Relaxed structures: Co3Ni

Films of Co3Ni with (100) faces were cut to different thicknesses. Each has the bulk's composition, and bare surfaces. Indices refer to the conventional cell of the ordered crystal (Pmmn). On the hexagonal axes of the simpler crystal in which Co and Ni aren't told apart, (100) is of the type {0001}. The in-plane lattice was held at the bulk's, and all atoms relaxed.

The (100) surface of Co3Ni (Pmmn), 4.0 Å film, spin-polarized, relaxed in PBEsol:
8
Lattice="4.9187 0 0 0 4.252 0 0 0 14.9838" pbc="T T F"
Ni 2.459 3.53 6.507
Co 1.237 1.416 6.551
Co 3.681 1.416 6.551
Co 0 3.535 6.561
Co 2.459 0.717 8.423
Co 1.222 2.836 8.433
Co 3.697 2.836 8.433
Ni 0 0.722 8.476

The (100) surface of Co3Ni (Pmmn), 6.0 Å film, spin-polarized, relaxed in PBEsol:
12
Lattice="4.9187 0 0 0 4.252 0 0 0 16.9676" pbc="T T F"
Ni 2.459 3.537 6.5
Co 1.239 1.414 6.553
Co 3.679 1.414 6.553
Co 0 3.529 6.555
Ni 0 0.711 8.484
Co 2.459 0.714 8.484
Co 1.237 2.848 8.484
Co 3.681 2.848 8.484
Co 1.239 1.414 10.414
Co 3.679 1.414 10.414
Co 0 3.529 10.413
Ni 2.459 3.537 10.468

The (100) surface of Co3Ni (Pmmn), 7.9 Å film, spin-polarized, relaxed in PBEsol:
16
Lattice="4.9187 0 0 0 4.252 0 0 0 18.9515" pbc="T T F"
Co 1.242 1.414 6.544
Co 3.677 1.414 6.544
Co 0 3.527 6.55
Ni 2.459 3.531 6.5
Ni 0 0.709 8.486
Co 2.459 0.72 8.469
Co 1.228 2.837 8.468
Co 3.69 2.837 8.468
Co 1.231 1.415 10.484
Co 3.688 1.415 10.484
Co 0 3.532 10.483
Ni 2.459 3.543 10.465
Co 2.459 0.725 12.401
Co 1.217 2.838 12.407
Co 3.702 2.838 12.407
Ni 0 0.721 12.452
